Relaxed structures: Mg2V2O7

One point defect at a time was put into Mg2V2O7: O vacancy (2-fold site); O vacancy (4-fold site). The perfect cell has 33 atoms. Its lattice was held, and the atoms relaxed.

A neutral O vacancy (2-fold site) in Mg2V2O7 (C2/m), 33-atom cell, spin-polarized, relaxed in HSE06:
{"group": "C2/m", "cell": {"a": 12.925, "b": 8.592, "c": 7.165, "beta": 90.09}, "sites": [["Mg", "4h", 0, 0.1914, 0.5], ["Mg", "8j", 0.1383, 0.3161, 0.1803], ["O", "4i", 0.0618, 0, 0.6641], ["O", "4i", 0.1102, 0.5, 0.0083], ["O", "4i", 0.18, 0.5, 0.6496], ["O", "4i", 0.2356, 0.5, 0.2831], ["O", "8j", 0.0056, 0.3393, 0.7196], ["O", "8j", 0.1484, 0.1589, 0.9791], ["O", "8j", 0.149, 0.1747, 0.3994], ["V", "4i", 0.0736, 0.5, 0.7789], ["V", "4i", 0.1472, 0, 0.8525], ["V", "4i", 0.1955, 0, 0.4747]]}

A neutral O vacancy (2-fold site) in Mg2V2O7 (C2/m), 33-atom cell, spin-polarized, relaxed in PBEsol:
{"group": "C2/m", "cell": {"a": 12.827, "b": 8.644, "c": 7.171, "beta": 91.34}, "sites": [["Mg", "4h", 0, 0.311, 0.5], ["Mg", "8j", 0.1426, 0.1855, 0.8256], ["O", "4i", 0.0618, 0.5, 0.3438], ["O", "4i", 0.1078, 0, 0.9878], ["O", "4i", 0.1805, 0, 0.346], ["O", "4i", 0.2285, 0, 0.7064], ["O", "8j", 0.004, 0.1636, 0.2806], ["O", "8j", 0.1522, 0.3275, 0.6046], ["O", "8j", 0.1547, 0.3382, 0.0312], ["V", "4i", 0.0689, 0, 0.2176], ["V", "4i", 0.1505, 0.5, 0.1562], ["V", "4i", 0.197, 0.5, 0.5222]]}

A neutral O vacancy (2-fold site) in Mg2V2O7 (C2/m), 33-atom cell, spin-polarized, relaxed in r2SCAN:
{"group": "C2/m", "cell": {"a": 12.866, "b": 8.61, "c": 7.175, "beta": 90.81}, "sites": [["Mg", "4h", 0, 0.3093, 0.5], ["Mg", "8j", 0.1405, 0.1845, 0.8213], ["O", "4i", 0.0603, 0.5, 0.3382], ["O", "4i", 0.1088, 0, 0.9877], ["O", "4i", 0.1805, 0, 0.3466], ["O", "4i", 0.2326, 0, 0.7127], ["O", "8j", 0.0049, 0.163, 0.2805], ["O", "8j", 0.1506, 0.3393, 0.0244], ["O", "8j", 0.1506, 0.3248, 0.6006], ["V", "4i", 0.0709, 0, 0.2179], ["V", "4i", 0.1476, 0.5, 0.1511], ["V", "4i", 0.1963, 0.5, 0.5238]]}

A neutral O vacancy (4-fold site) in Mg2V2O7 (C2/m), 33-atom cell, spin-polarized, relaxed in HSE06:
32
Lattice="5.3616 0 4.7526 4.2941 -4.2962 -4.8296 4.2941 4.2962 -4.8296" pbc="T T T"
V 9.81 0 -8.11
O 8.501 0 -6.884
V 6.739 0 -6.829
O 6.339 -1.344 -5.949
O 6.339 1.344 -5.949
Mg 7.437 -2.633 -4.837
Mg 7.437 2.633 -4.837
O 5.441 -2.831 -4.12
O 5.441 2.831 -4.12
O 8.79 -1.418 -3.867
O 8.79 1.418 -3.867
O 11.258 0 -3.601
O 4.4 0 -3.466
V 8.436 0 -2.969
O 6.791 0 -2.752
V 5.137 0 -1.846
O 9.149 0 -1.42
O 3.225 0 -1.221
O 8.171 -2.936 -1.077
O 8.171 2.936 -1.077
O 5.392 -1.412 -1.008
O 5.392 1.412 -1.008
Mg 9.483 -1.555 -0.129
Mg 9.483 1.555 -0.129
Mg 6.427 -2.61 0.235
Mg 6.427 2.61 0.235
O 7.752 -1.494 1.028
O 7.752 1.494 1.028
O 3.187 0 1.445
V 7.762 0 1.848
O 5.881 0 2.4
V 4.279 0 2.863

A neutral O vacancy (4-fold site) in Mg2V2O7 (C2/m), 33-atom cell, spin-polarized, relaxed in PBEsol:
32
Lattice="5.3068 0 4.8225 4.2015 -4.3221 -4.8457 4.2015 4.3221 -4.8457" pbc="T T T"
V 9.665 0 -8.086
O 8.354 0 -6.863
V 6.582 0 -6.829
O 6.183 -1.375 -5.942
O 6.183 1.375 -5.942
Mg 7.378 -2.657 -4.893
Mg 7.378 2.657 -4.893
O 5.338 -2.867 -4.092
O 5.338 2.867 -4.092
O 8.654 -1.434 -3.818
O 8.654 1.434 -3.818
O 11.069 0 -3.561
O 4.318 0 -3.469
V 8.36 0 -2.92
O 6.696 0 -2.639
V 5.069 0 -1.849
O 9.071 0 -1.358
O 3.064 0 -1.289
O 8.012 -2.916 -1.042
O 5.174 -1.451 -0.963
O 5.174 1.451 -0.963
O 8.012 2.916 -1.042
Mg 9.403 -1.55 -0.09
Mg 9.403 1.55 -0.09
Mg 6.33 -2.636 0.212
Mg 6.33 2.636 0.212
O 7.619 -1.46 1.046
O 7.619 1.46 1.046
O 3.201 0 1.411
V 7.559 0 1.914
O 5.834 0 2.466
V 4.177 0 2.93

A neutral O vacancy (4-fold site) in Mg2V2O7 (C2/m), 33-atom cell, spin-polarized, relaxed in r2SCAN:
32
Lattice="5.3318 0 4.8011 4.2367 -4.305 -4.841 4.2367 4.305 -4.841" pbc="T T T"
V 9.721 0 -8.081
V 6.635 0 -6.827
O 8.406 0 -6.849
O 6.228 -1.367 -5.941
O 6.228 1.367 -5.941
Mg 7.41 -2.648 -4.876
Mg 7.41 2.648 -4.876
O 5.384 -2.842 -4.088
O 5.384 2.842 -4.088
O 8.716 -1.427 -3.831
O 8.716 1.427 -3.831
O 11.149 0 -3.577
O 4.362 0 -3.476
V 8.395 0 -2.931
O 6.732 0 -2.674
V 5.091 0 -1.856
O 9.108 0 -1.373
O 3.12 0 -1.267
O 8.063 -2.91 -1.065
O 8.063 2.91 -1.065
O 5.241 -1.439 -0.976
O 5.241 1.439 -0.976
Mg 9.443 -1.557 -0.104
Mg 9.443 1.557 -0.104
Mg 6.376 -2.619 0.217
Mg 6.376 2.619 0.217
O 7.684 -1.484 1.043
O 7.684 1.484 1.043
O 3.21 0 1.407
V 7.629 0 1.887
O 5.856 0 2.431
V 4.22 0 2.9
